Relaxed structures: Ag3AsS4

In Ag3AsS4, one Ag atom in 12 (site 1 of 2) was replaced by Sb or Bi. All runs used one cell of 32 atoms, in which the atoms and the lattice relaxed.

Ag3AsS4 (Pmn21), relaxed in r2SCAN (VASP):
{"group": "Pmn2_1", "cell": {"a": 7.815, "b": 6.972, "c": 6.619}, "sites": [["Ag", "2a", 0, 0.1483, 0.9915], ["Ag", "4b", 0.2337, 0.3099, 0.453], ["As", "2a", 0, 0.8147, 0.4728], ["S", "2a", 0, 0.1041, 0.6028], ["S", "2a", 0, 0.8128, 0.1426], ["S", "4b", 0.2295, 0.6598, 0.5776]]}

Sb substituting for Ag (site 1 of 2) in Ag3AsS4 (Pmn21), 1 in 12, relaxed in r2SCAN (VASP):
32
Lattice="0 6.9307 6.6477 0 -6.8078 6.5181 8.032 0.0615 6.5829" pbc="T T T"
S 0 -0.768 2.685
As 0 1.238 3.59
S 0 -4.701 5.763
S 0 1.027 5.791
S 2.68 -2.49 5.893
S 3.924 0.932 6.013
Sb 0 -1.73 6.225
As 4.176 -1.116 6.715
Ag 0 6.61 6.803
Ag 1.819 2.487 6.85
Ag 2.137 -4.917 7.13
Ag 5.895 1.952 7.195
S 0 -1.14 8.529
S 4.049 -1.222 8.891
S 3.983 5.647 8.956
S 1.77 2.362 9.37
S 1.867 -4.556 9.565
S 6.165 2.313 9.629
Ag 4.226 -5.84 9.988
Ag 1.865 -1.969 10.027
Ag 6.131 -2.122 10.059
Ag 3.806 1.029 10.053
Ag 1.901 4.747 10.124
Ag 6.167 4.9 10.092
As 0 1.281 10.279
S 5.352 -2.428 12.476
S 1.914 -1.869 12.563
S 4.108 0.993 12.596
S 6.118 5 12.628
As 3.856 -1.054 13.298
Ag 6.213 2.548 13.433
S 6.262 2.423 15.953

Sb substituting for Ag (site 1 of 2) in Ag3AsS4 (Pmn21), 1 in 12, relaxed in PBEsol (VASP):
32
Lattice="0 6.7797 6.5528 0 -6.6679 6.4338 7.9527 0.0559 6.4933" pbc="T T T"
S 0 -0.798 2.625
As 0 1.223 3.547
S 0 -4.593 5.678
S 2.647 -2.489 5.828
S 0 1.02 5.762
S 3.91 0.992 5.926
Sb 0 -1.725 6.105
As 4.147 -1.077 6.635
Ag 1.856 2.416 6.719
Ag 0 6.438 6.687
Ag 2.058 -4.819 7.049
Ag 5.895 1.904 7.108
S 0 -1.035 8.467
S 4.036 -1.219 8.831
S 3.916 5.505 8.89
S 1.778 2.302 9.198
S 1.905 -4.449 9.445
S 6.047 2.274 9.504
Ag 4.188 -5.727 9.869
Ag 1.854 -1.918 9.858
Ag 3.764 0.997 9.928
Ag 6.099 4.805 9.917
Ag 6.101 -2.095 9.985
Ag 1.852 4.629 10.045
As 0 1.171 10.065
S 5.306 -2.433 12.321
S 1.863 -1.85 12.359
S 4.043 1.048 12.42
S 6.089 4.873 12.419
As 3.806 -1.021 13.128
Ag 6.096 2.472 13.212
S 6.175 2.358 15.691

Bi substituting for Ag (site 1 of 2) in Ag3AsS4 (Pmn21), 1 in 12, relaxed in r2SCAN (VASP):
32
Lattice="0 6.9375 6.6702 0 -6.8011 6.5278 8.044 0.0682 6.599" pbc="T T T"
S 0 -0.763 2.723
As 0 1.263 3.594
S 0 -4.692 5.78
S 0 1.089 5.793
S 2.733 -2.515 5.867
S 3.926 0.93 6.018
Bi 0 -1.743 6.233
As 4.184 -1.115 6.725
Ag 1.844 2.489 6.877
Ag 0 6.622 6.852
Ag 2.146 -4.919 7.13
Ag 5.898 1.951 7.202
S 0 -1.054 8.637
S 4.022 -1.224 8.899
S 4.022 5.645 8.971
S 1.773 2.371 9.395
S 1.873 -4.544 9.564
S 6.171 2.326 9.635
Ag 4.232 -5.842 9.999
Ag 6.113 -2.104 10.053
Ag 1.832 -1.963 10.092
Ag 3.812 1.027 10.07
Ag 1.931 4.765 10.124
Ag 6.212 4.906 10.163
As 0 1.285 10.293
S 5.311 -2.447 12.466
S 1.906 -1.85 12.618
S 4.118 0.999 12.617
S 6.138 5.02 12.689
As 3.86 -1.047 13.324
Ag 6.2 2.557 13.476
S 6.271 2.439 15.994

Bi substituting for Ag (site 1 of 2) in Ag3AsS4 (Pmn21), 1 in 12, relaxed in PBEsol (VASP):
32
Lattice="0 6.7877 6.5864 0 -6.6544 6.446 7.9707 0.0666 6.5162" pbc="T T T"
S 0 -0.792 2.665
As 0 1.252 3.554
S 0 -4.591 5.697
S 2.702 -2.504 5.805
S 0 1.095 5.768
S 3.921 1.001 5.938
Bi 0 -1.727 6.123
As 4.158 -1.067 6.651
Ag 1.887 2.422 6.749
Ag 0 6.45 6.755
Ag 2.065 -4.803 7.055
Ag 5.906 1.918 7.125
S 0 -0.98 8.589
S 4.024 -1.207 8.848
S 3.947 5.514 8.919
S 1.781 2.307 9.226
S 1.914 -4.43 9.452
S 6.057 2.291 9.522
Ag 4.198 -5.715 9.892
Ag 1.855 -1.908 9.934
Ag 6.091 -2.081 9.99
Ag 3.773 1.006 9.962
Ag 6.116 4.813 10.005
As 0 1.166 10.083
Ag 1.88 4.64 10.06
S 5.269 -2.437 12.321
S 1.86 -1.82 12.427
S 4.05 1.068 12.454
S 6.111 4.901 12.497
As 3.813 -1 13.168
Ag 6.084 2.489 13.265
S 6.189 2.374 15.742
